Cubic LiTmNiSn from first principles

This crystal was derived from LiLuNiSn (F-43m) by replacing Lu by Tm.

How was it computed?
VASP relaxed the cell in PBEsol, with PBE PAW potentials (Li_sv, Ni, Sn_d, Tm), a 520 eV cutoff, Gaussian smearing of 0.1 eV. That geometry also served for PBEsol+SOC (VASP).

Computing times, on virtual CPUs of a shared Intel Xeon server
Method | k-points | One run
PBEsol (VASP) | 9×9×9 | 71 s on 4 CPUs
PBEsol+SOC (VASP) | 9×9×9 | 16 min on 6 CPUs
r2SCAN (VASP) | 9×9×9 | 2.6 min on 16 CPUs
MS0 (VASP) | 9×9×9 | 3.4 min on 12 CPUs
One run is the wall time to compute the 4-atom cell from scratch, at fixed geometry with those k-points, plus any analysis of its bands, orbitals and charges, which differs between methods.

PBEsol: Without U the 4f levels lie too near the Fermi level. PBEsol+SOC: Without U the 4f levels lie too near the Fermi level; the spins' axis needn't be the easy one; such a functional's orbital moments tend to be too small, by 30 to 50% in metallic Fe and Co and several times over in CoO; the orbital moments and any gap depend on which of an open shell's states the run finds, which needn't be the lowest. Bulk LiTmNiSn was computed with parallel spins. At its relaxed geometry under PBEsol, one antiparallel start ends within 15 meV per magnetic atom, so the true order is left open.

Where are the atoms?
The crystal is cubic (F-43m). Its primitive cell in JSON:
{"lattice_angstrom": [[0.0, 3.2343, 3.2343], [3.2343, 0.0, 3.2343], [3.2343, 3.2343, 0.0]], "species": ["Li", "Ni", "Sn", "Tm"], "fractional": [[0.0, 0.0, 0.0], [0.5, 0.5, 0.5], [0.25, 0.25, 0.25], [0.75, 0.75, 0.75]]}

What does the calculation predict?
Formation energy (eV/atom): PBEsol gives −0.517
Spin moment per atom (μB): PBEsol gives 0.42, PBEsol+SOC gives 0.36
Volume per atom (Å³): PBEsol gives 16.92

It has no band gap in PBEsol, and the states at the Fermi level are mainly Tm f. The hybrid HSE06 in the program VASP has no result, as it failed a test of convergence.

What is known of its stability?
At 0 K, the machine-learned potential PET-OMat-S finds no imaginary vibration in a supercell of 32 atoms.